Relaxed structures: VSe2

In VSe2, one Se atom in 18 was replaced by N, Ge or Te. All runs used one cell of 27 atoms, in which the atoms and the lattice relaxed.

N substituting for Se in VSe2 (P-3m1), 1 in 18, spin-polarized, relaxed in rVV10:
{"group": "R3m", "cell": {"a": 10.162, "c": 18.585}, "sites": [["N", "3a", 0, 0, 0.735], ["Se", "3a", 0, 0, 0.027], ["Se", "3a", 0, 0, 0.3563], ["Se", "9b", 0.1074, 0.5537, 0.5329], ["Se", "9b", 0.1075, 0.5537, 0.1938], ["Se", "9b", 0.1104, 0.2208, 0.1906], ["Se", "18c", 0.0091, 0.3387, 0.3582], ["V", "9b", 0.1962, 0.0981, 0.7765], ["V", "9b", 0.2152, 0.4304, 0.7732], ["V", "9b", 0.2171, 0.1086, 0.4438]]}

Ge substituting for Se in VSe2 (P-3m1), 1 in 18, spin-polarized, relaxed in rVV10:
{"group": "R3m", "cell": {"a": 10.243, "c": 18.313}, "sites": [["Ge", "3a", 0, 0, 0.0184], ["Se", "3a", 0, 0, 0.3539], ["Se", "3a", 0, 0, 0.6941], ["Se", "9b", 0.1065, 0.2131, 0.8657], ["Se", "9b", 0.1103, 0.2206, 0.1915], ["Se", "9b", 0.1105, 0.5553, 0.1987], ["Se", "18c", 0.0016, 0.3314, 0.0255], ["V", "9b", 0.2067, 0.1033, 0.4452], ["V", "9b", 0.2108, 0.4215, 0.7824], ["V", "9b", 0.2202, 0.4404, 0.4431]]}

Te substituting for Se in VSe2 (P-3m1), 1 in 18, spin-polarized, relaxed in rVV10:
{"group": "R3m", "cell": {"a": 10.312, "c": 18.422}, "sites": [["Se", "3a", 0, 0, 0.0229], ["Se", "3a", 0, 0, 0.3584], ["Se", "9b", 0.1068, 0.2136, 0.5358], ["Se", "9b", 0.1094, 0.2189, 0.8528], ["Se", "9b", 0.1097, 0.5549, 0.8642], ["Se", "18c", 0.0061, 0.3334, 0.026], ["Te", "3a", 0, 0, 0.6955], ["V", "9b", 0.2019, 0.4038, 0.4437], ["V", "9b", 0.2086, 0.1043, 0.1132], ["V", "9b", 0.2124, 0.1062, 0.4459]]}
